Orthorhombic Cs2PtTe2 from first principles

This crystal was derived from Cs2PdTe2 (Immm) by replacing Pd by Pt.

How was it computed?
Structure relaxed by PBEsol in the program VASP. Also run on that structure: the hybrid HSE06 (VASP) and r2SCAN (GPAW). Relaxed separately: the machine-learned potential MACE-MPA-0.

Computing times, on virtual CPUs of a shared Intel Xeon server
Method | k-points | One run
PBEsol (VASP) | 10×6×6 | not given
r2SCAN (GPAW) | 10×6×6 | 9.1 min on 8 CPUs
OFR2 (VASP) | 10×6×6 | not given
DD-r2SCANH (VASP) | 6×3×3 | not given
HSE06 (VASP) | 10×6×6 | not given
MACE-MPA-0 | n/a | under 1 s on 1 CPU
One run is the wall time to compute the 5-atom cell from scratch, at fixed geometry with those k-points, plus any analysis of its bands, orbitals and charges, which differs between methods. HSE06 (VASP) takes its exact exchange from every second k-point along each axis. One run of DD-r2SCANH (VASP) leaves out the run for its permittivity.

Spin-orbit coupling is left out of the properties listed below, though the crystal holds Pt and Te.

Where are the atoms?
data_Cs2PtTe2
_symmetry_space_group_name_H-M 'Immm'
_symmetry_Int_Tables_number 71
_cell_length_a 4.037
_cell_length_b 8.214
_cell_length_c 11.147
_cell_angle_alpha 90
_cell_angle_beta 90
_cell_angle_gamma 90
loop_
_atom_site_label
_atom_site_fract_x
_atom_site_fract_y
_atom_site_fract_z
Pt1 0.5 0 0
Te1 0 0.2079 0
Cs1 0 0 0.3002

What does the calculation predict?
Property | Method and value
Band gap (eV) | PBEsol gives 0.83, HSE06 gives 1.75, r2SCAN gives 1.16
Formation energy (eV/atom) | PBEsol gives −0.816, MACE-MPA-0 gives −0.846
Volume per atom (Å³) | PBEsol gives 36.96, MACE-MPA-0 gives 39.44
Harmonic-mean electron mass (m_e) | PBEsol gives 0.577
Harmonic-mean hole mass (m_e) | PBEsol gives 0.87

In PBEsol the gap is indirect; the valence edge is mainly Pt d and Te p; the conduction edge is mainly Pt d and Te p.

What is known of its stability?
At 0 K, MACE-MPA-0 finds almost no stiffness against one strain.